Relaxed structures: AlBNP

One point defect at a time was put into strained AlBNP: N vacancy; B-on-P antisite. The perfect cell has 36 atoms. Its lattice was held, and the atoms relaxed.

AlBNP (P3m1), under -1% of biaxial strain in the (0001) plane (on the ordered crystal's own axes), relaxed in PBE (VASP):
{"group": "P3m1", "cell": {"a": 3.141, "c": 5.347}, "sites": [["Al", "1a", 0, 0, 0.9534], ["B", "1c", "2/3", "1/3", 0.5462], ["N", "1c", "2/3", "1/3", 0.8463], ["P", "1a", 0, 0, 0.4041]]}

A neutral N vacancy in AlBNP (P3m1), under -1% of biaxial strain in the (0001) plane (on the ordered crystal's own axes), 36-atom cell, spin-polarized, relaxed in PBE (VASP):
{"group": "R3m", "cell": {"a": 9.424, "c": 16.04}, "sites": [["Al", "9b", 0.2132, 0.1066, 0.1283], ["Al", "9b", 0.2217, 0.4434, 0.1258], ["Al", "9b", 0.2218, 0.1109, 0.7935], ["B", "3a", 0, 0, 0.2622], ["B", "3a", 0, 0, 0.5953], ["B", "3a", 0, 0, 0.9289], ["B", "18c", 0.0002, 0.3329, 0.5956], ["N", "3a", 0, 0, 0.4949], ["N", "3a", 0, 0, 0.8292], ["N", "18c", 0.0001, 0.332, 0.1629], ["P", "9b", 0.2212, 0.1106, 0.977], ["P", "9b", 0.2217, 0.1108, 0.3076], ["P", "9b", 0.2219, 0.111, 0.6433]]}

A neutral B-on-P antisite in AlBNP (P3m1), under -1% of biaxial strain in the (0001) plane (on the ordered crystal's own axes), 36-atom cell, spin-polarized, relaxed in PBE (VASP):
{"group": "R3m", "cell": {"a": 9.424, "c": 16.04}, "sites": [["Al", "3a", 0, 0, 0.0215], ["Al", "3a", 0, 0, 0.333], ["Al", "3a", 0, 0, 0.6824], ["Al", "18c", 0.0011, 0.3344, 0.0162], ["B", "3a", 0, 0, 0.1963], ["B", "9b", 0.1041, 0.2082, 0.151], ["B", "9b", 0.1102, 0.2205, 0.4823], ["B", "9b", 0.1109, 0.2219, 0.8179], ["N", "9b", 0.1099, 0.2197, 0.3848], ["N", "9b", 0.1103, 0.5551, 0.7192], ["N", "9b", 0.111, 0.5555, 0.3854], ["P", "3a", 0, 0, 0.5321], ["P", "3a", 0, 0, 0.8679], ["P", "18c", 0.0036, 0.3366, 0.8663]]}
